Sc2PSe (Pmmn)

Sc2PSe was built from Sc2AsSe (Pmmn) by replacing As by P.

Structure relaxed by r2SCAN in our DFT code. Relaxed separately: the hybrid HSE06 (our DFT code), PBEsol (our DFT code) and the machine-learned potential PET-MAD-S 1.6.

Computing times, on virtual CPUs of a shared AMD EPYC server
Method | k-points | One run
r2SCAN (our DFT code) | 10×7×5 | 74 s on 1 CPU
PBEsol (our DFT code) | 10×7×5 | 40 s on 1 CPU
TPSS (VASP) | 10×7×5 | not given
HSE06 (our DFT code) | 8×6×4 | 95 s on 4 CPUs
PET-MAD-S 1.6 | n/a | under 1 s on 1 CPU
One run is the wall time to compute the 8-atom cell from scratch, at fixed geometry with those k-points, plus any analysis of its bands, orbitals and charges, which differs between methods.

The formation energy's elemental references include orthorhombic P. HSE06 tends to make a metal's bands too wide and its moments too large, so a GGA is often nearer to measurement. The density of states is a broadened average over interpolated bands, and can be 20% or more from the value at the Fermi level itself.

Property | r2SCAN | HSE06 | PBEsol | PET-MAD-S 1.6
Formation energy (eV/atom) | −1.858 | −1.827 | −1.700 | −1.816
Volume per atom (Å³) | 19.62 | 19.42 | 18.91 | 19.64
Bulk modulus (GPa) | 93 | 95 | 95 | 82
Density of states at E_F (states/eV per atom) | 0.33 | 0.25 | 0.32 | n/a
Shear modulus (GPa) | 64 | 65 | 63 | 55
Debye temperature from elasticity (K) | 474 | 477 | 468 | 440
Highest phonon at Γ (cm⁻¹) | n/a | 360 | 356 | 337

It has no band gap in r2SCAN, and the states at the Fermi level are mainly Sc d. It has none in HSE06 either.

At 0 K, PBEsol finds no imaginary vibration at the zone centre.

The crystal is orthorhombic (Pmmn). Its primitive cell in fractional coordinates:
a, b, c = 3.797, 5.365, 7.704 Å; α, β, γ = 90°, 90°, 90°
Sc 0 0 0.1099
Sc 0.5 0.5 0.8901
Sc 0 0 0.6516
Sc 0.5 0.5 0.3484
P 0 0.5 0.1229
P 0.5 0 0.8771
Se 0 0.5 0.6195
Se 0.5 0 0.3805